Computed properties of BaMg2AuIn (I4mm)

BaMg2AuIn was derived from SrMg2AuIn (I4mm) by replacing Sr by Ba.

We optimised the atoms and lattice with plane-wave PBEsol in our DFT code, keeping the symmetry. For comparison we relaxed it with the hybrid HSE06 (our DFT code).

Computing times, on virtual CPUs of a shared AMD EPYC server
Method | k-points | One run
PBEsol (our DFT code) | 8×8×8 | 48 s on 1 CPU
r2SCAN (our DFT code) | 8×8×8 | 71 s on 1 CPU
HSE06 (our DFT code) | 7×7×7 | 58 s on 6 CPUs
HISS+SOC (our DFT code) | 7×7×7 | 3.2 min on 16 CPUs
One run is the wall time to compute the 5-atom cell from scratch, at fixed geometry with those k-points, plus any analysis of its bands, orbitals and charges, which differs between methods.

PBEsol: This metal's shear constants change too much with the k-mesh or smearing to give. The plasma energy is the unscreened one, from the bands' slopes on the Fermi surface, which was sampled on a fine grid of its own, and not on the k-mesh. It is not the plasmon's energy, which is shifted by transitions between bands. Among metals that have been measured, Drude fits to optical data mostly come within 10% of such values for simple and noble metals. They are up to about 40% lower for transition metals and their compounds, and lower still for strongly correlated ones. The mean over directions is a root mean square. Spin-orbit coupling can matter with Au: in tests on metals with 5d elements, it lowered the plasma energy by 5% typically and 17% at most. The product ρλ of resistivity and mean free path follows from the Fermi surface alone, which was sampled on a fine grid of its own, and not on the k-mesh. It assumes one mean free path λ for all electrons, and gives neither ρ nor λ by itself. The smaller it is, the less resistivity a thin film's or wire's surfaces add. As a guide to real films it is rough: among metals that have been measured, fits to resistivity against thickness match it for some, and are larger for most, at times tenfold. The mean over directions is a harmonic one, and can be far from the value in any one direction: here the values in the basal plane and along c differ by a factor of up to 1.6. Spin-orbit coupling can matter with Au: in tests on W and Pt, it raised ρλ by 10 to 25%. HSE06 tends to make a metal's bands too wide and its moments too large, so a GGA is often nearer to measurement.

The crystal is tetragonal, I4mm (No. 107), with a = 4.617 Å, c = 12.552 Å. Its sites are Mg 4b (0, 1/2, 0.2649); Ba 2a (0, 0, 0.0024); In 2a (0, 0, 0.6146); Au 2a (0, 0, 0.3891).

Method | Formation energy (eV/atom) | Volume per atom (Å³) | Drude plasma energy (mean over directions), in eV | Resistivity times mean free path, ρλ (mean over directions), in 10⁻¹⁶ Ω m²
PBEsol | −0.445 | 26.76 | 4.96 | 12.9
HSE06 | −0.448 | 27.89 | n/a | n/a

It has no band gap in PBEsol. It has none in HSE06 or HISS+SOC either.

At 0 K, PBEsol in the program VASP finds no imaginary vibration at the zone centre.